Relaxed structures: MgPt2In

In MgPt2In, every Mg atom was replaced by Al, Sc or Zn. Each began in the structure of MgPt2In, and the atoms and the lattice relaxed within its symmetry.

MgPt2In (Cmcm), relaxed in PBEsol (our DFT code):
{"group": "Cmcm", "cell": {"a": 5.831, "b": 9.602, "c": 4.684}, "sites": [["In", "4c", 0, 0.3504, 0.25], ["Mg", "4c", 0, 0.1409, 0.75], ["Pt", "8g", 0.2492, 0.1011, 0.25]]}

MgPt2In (Cmcm), relaxed in LDA (VASP):
{"group": "Cmcm", "cell": {"a": 5.786, "b": 9.538, "c": 4.65}, "sites": [["In", "4c", 0, 0.35, 0.25], ["Mg", "4c", 0, 0.1412, 0.75], ["Pt", "8g", 0.2489, 0.1008, 0.25]]}

MgPt2In (Cmcm), relaxed in r2SCAN+D3(BJ)+SOC (our DFT code):
{"group": "Cmcm", "cell": {"a": 5.821, "b": 9.579, "c": 4.673}, "sites": [["In", "4c", 0, 0.3502, 0.25], ["Mg", "4c", 0, 0.1407, 0.75], ["Pt", "8g", 0.249, 0.1011, 0.25]]}

MgPt2In (Cmcm), relaxed in HSE06 (our DFT code):
{"group": "Cmcm", "cell": {"a": 5.873, "b": 9.57, "c": 4.731}, "sites": [["In", "4c", 0, 0.3547, 0.25], ["Mg", "4c", 0, 0.1371, 0.75], ["Pt", "8g", 0.2492, 0.1052, 0.25]]}

MgPt2In (Cmcm), relaxed in HISS (our DFT code):
{"group": "Cmcm", "cell": {"a": 5.863, "b": 9.525, "c": 4.722}, "sites": [["In", "4c", 0, 0.3555, 0.25], ["Mg", "4c", 0, 0.1367, 0.75], ["Pt", "8g", 0.2496, 0.1059, 0.25]]}

MgPt2In (Cmcm), relaxed in WC (SIESTA):
{"group": "Cmcm", "cell": {"a": 5.886, "b": 9.654, "c": 4.71}, "sites": [["In", "4c", 0, 0.3504, 0.25], ["Mg", "4c", 0, 0.1387, 0.75], ["Pt", "8g", 0.2492, 0.1023, 0.25]]}

AlPt2In (Cmcm), relaxed in PBEsol (our DFT code):
{"group": "Cmcm", "cell": {"a": 5.538, "b": 12.116, "c": 4.101}, "sites": [["Al", "4c", 0, 0.0827, 0.25], ["In", "4c", 0, 0.2928, 0.75], ["Pt", "8g", 0.2393, 0.4073, 0.25]]}

AlPt2In (Cmcm), relaxed in LDA (VASP):
{"group": "Cmcm", "cell": {"a": 5.511, "b": 12.028, "c": 4.079}, "sites": [["Al", "4c", 0, 0.0829, 0.25], ["In", "4c", 0, 0.2931, 0.75], ["Pt", "8g", 0.2394, 0.4069, 0.25]]}

AlPt2In (Cmcm), relaxed in r2SCAN+D3(BJ)+SOC (our DFT code):
{"group": "Cmcm", "cell": {"a": 5.523, "b": 12.213, "c": 4.076}, "sites": [["Al", "4c", 0, 0.0794, 0.25], ["In", "4c", 0, 0.2914, 0.75], ["Pt", "8g", 0.2388, 0.4061, 0.25]]}

AlPt2In (Cmcm), relaxed in HSE06 (our DFT code):
{"group": "Cmcm", "cell": {"a": 5.555, "b": 12.066, "c": 4.136}, "sites": [["Al", "4c", 0, 0.083, 0.25], ["In", "4c", 0, 0.2953, 0.75], ["Pt", "8g", 0.2416, 0.4067, 0.25]]}

AlPt2In (Cmcm), relaxed in HISS (our DFT code):
{"group": "Cmcm", "cell": {"a": 5.544, "b": 11.992, "c": 4.124}, "sites": [["Al", "4c", 0, 0.0834, 0.25], ["In", "4c", 0, 0.2959, 0.75], ["Pt", "8g", 0.2421, 0.4065, 0.25]]}

ScPt2In (Cmcm), relaxed in PBEsol (our DFT code):
{"group": "Cmcm", "cell": {"a": 5.841, "b": 9.955, "c": 4.709}, "sites": [["In", "4c", 0, 0.3432, 0.25], ["Pt", "8g", 0.2469, 0.4046, 0.75], ["Sc", "4c", 0, 0.1391, 0.75]]}

ScPt2In (Cmcm), relaxed in LDA (VASP):
{"group": "Cmcm", "cell": {"a": 5.794, "b": 9.893, "c": 4.676}, "sites": [["In", "4c", 0, 0.3426, 0.25], ["Pt", "8g", 0.2469, 0.4048, 0.75], ["Sc", "4c", 0, 0.1397, 0.75]]}

ScPt2In (Cmcm), relaxed in r2SCAN+D3(BJ)+SOC (our DFT code):
{"group": "Cmcm", "cell": {"a": 5.845, "b": 9.956, "c": 4.708}, "sites": [["In", "4c", 0, 0.3433, 0.25], ["Pt", "8g", 0.2459, 0.404, 0.75], ["Sc", "4c", 0, 0.1389, 0.75]]}

ScPt2In (Cmcm), relaxed in HSE06 (our DFT code):
{"group": "Cmcm", "cell": {"a": 5.883, "b": 9.979, "c": 4.755}, "sites": [["In", "4c", 0, 0.3463, 0.25], ["Pt", "8g", 0.2472, 0.4021, 0.75], ["Sc", "4c", 0, 0.1371, 0.75]]}

ScPt2In (Cmcm), relaxed in HISS (our DFT code):
{"group": "Cmcm", "cell": {"a": 5.87, "b": 9.953, "c": 4.739}, "sites": [["In", "4c", 0, 0.3464, 0.25], ["Pt", "8g", 0.2466, 0.4022, 0.75], ["Sc", "4c", 0, 0.1377, 0.75]]}

ScPt2In (Cmcm), relaxed in WC (SIESTA):
{"group": "Cmcm", "cell": {"a": 5.88, "b": 9.985, "c": 4.731}, "sites": [["In", "4c", 0, 0.3437, 0.25], ["Pt", "8g", 0.2485, 0.4039, 0.75], ["Sc", "4c", 0, 0.1374, 0.75]]}

ZnPt2In (Cmcm), relaxed in PBEsol (our DFT code):
{"group": "Cmcm", "cell": {"a": 5.719, "b": 9.556, "c": 4.607}, "sites": [["In", "4c", 0, 0.3508, 0.25], ["Pt", "8g", 0.2446, 0.1014, 0.25], ["Zn", "4c", 0, 0.1408, 0.75]]}

ZnPt2In (Cmcm), relaxed in LDA (VASP):
{"group": "Cmcm", "cell": {"a": 5.681, "b": 9.499, "c": 4.577}, "sites": [["In", "4c", 0, 0.3506, 0.25], ["Pt", "8g", 0.2447, 0.1014, 0.25], ["Zn", "4c", 0, 0.1409, 0.75]]}

ZnPt2In (Cmcm), relaxed in r2SCAN+D3(BJ)+SOC (our DFT code):
{"group": "Cmcm", "cell": {"a": 5.717, "b": 9.548, "c": 4.601}, "sites": [["In", "4c", 0, 0.3508, 0.25], ["Pt", "8g", 0.2445, 0.1015, 0.25], ["Zn", "4c", 0, 0.1411, 0.75]]}

ZnPt2In (Cmcm), relaxed in HSE06 (our DFT code):
{"group": "Cmcm", "cell": {"a": 5.757, "b": 9.618, "c": 4.633}, "sites": [["In", "4c", 0, 0.3508, 0.25], ["Pt", "8g", 0.2457, 0.1016, 0.25], ["Zn", "4c", 0, 0.1388, 0.75]]}

ZnPt2In (Cmcm), relaxed in HISS (our DFT code):
{"group": "Cmcm", "cell": {"a": 5.743, "b": 9.556, "c": 4.623}, "sites": [["In", "4c", 0, 0.3516, 0.25], ["Pt", "8g", 0.2458, 0.1022, 0.25], ["Zn", "4c", 0, 0.139, 0.75]]}

AlPt2In (Cmcm), held on the lattice of MgPt2In, relaxed in r2SCAN (our DFT code):
{"group": "Cmcm", "cell": {"a": 5.869, "b": 9.622, "c": 4.707}, "sites": [["Al", "4c", 0, 0.1273, 0.75], ["In", "4c", 0, 0.3568, 0.25], ["Pt", "8g", 0.2415, 0.107, 0.25]]}

AlPt2In (Cmcm), held on the lattice of MgPt2In, relaxed in PBEsol (our DFT code):
{"group": "Cmcm", "cell": {"a": 5.83, "b": 9.602, "c": 4.684}, "sites": [["Al", "4c", 0, 0.1299, 0.75], ["In", "4c", 0, 0.3553, 0.25], ["Pt", "8g", 0.2421, 0.1053, 0.25]]}

AlPt2In (Cmcm), held on the lattice of MgPt2In, relaxed in LDA (VASP):
{"group": "Cmcm", "cell": {"a": 5.785, "b": 9.539, "c": 4.65}, "sites": [["Al", "4c", 0, 0.1307, 0.75], ["In", "4c", 0, 0.3546, 0.25], ["Pt", "8g", 0.2427, 0.1049, 0.25]]}

AlPt2In (Cmcm), held on the lattice of MgPt2In, relaxed in r2SCAN+D3(BJ)+SOC (our DFT code):
{"group": "Cmcm", "cell": {"a": 5.821, "b": 9.579, "c": 4.673}, "sites": [["Al", "4c", 0, 0.1306, 0.75], ["In", "4c", 0, 0.3546, 0.25], ["Pt", "8g", 0.2423, 0.1049, 0.25]]}

AlPt2In (Cmcm), held on the lattice of MgPt2In, relaxed in HSE06 (our DFT code):
{"group": "Cmcm", "cell": {"a": 5.874, "b": 9.569, "c": 4.731}, "sites": [["Al", "4c", 0, 0.1269, 0.75], ["In", "4c", 0, 0.3591, 0.25], ["Pt", "8g", 0.2414, 0.1085, 0.25]]}

AlPt2In (Cmcm), held on the lattice of MgPt2In, relaxed in HISS (our DFT code):
{"group": "Cmcm", "cell": {"a": 5.863, "b": 9.524, "c": 4.722}, "sites": [["Al", "4c", 0, 0.1268, 0.75], ["In", "4c", 0, 0.3599, 0.25], ["Pt", "8g", 0.2417, 0.1092, 0.25]]}
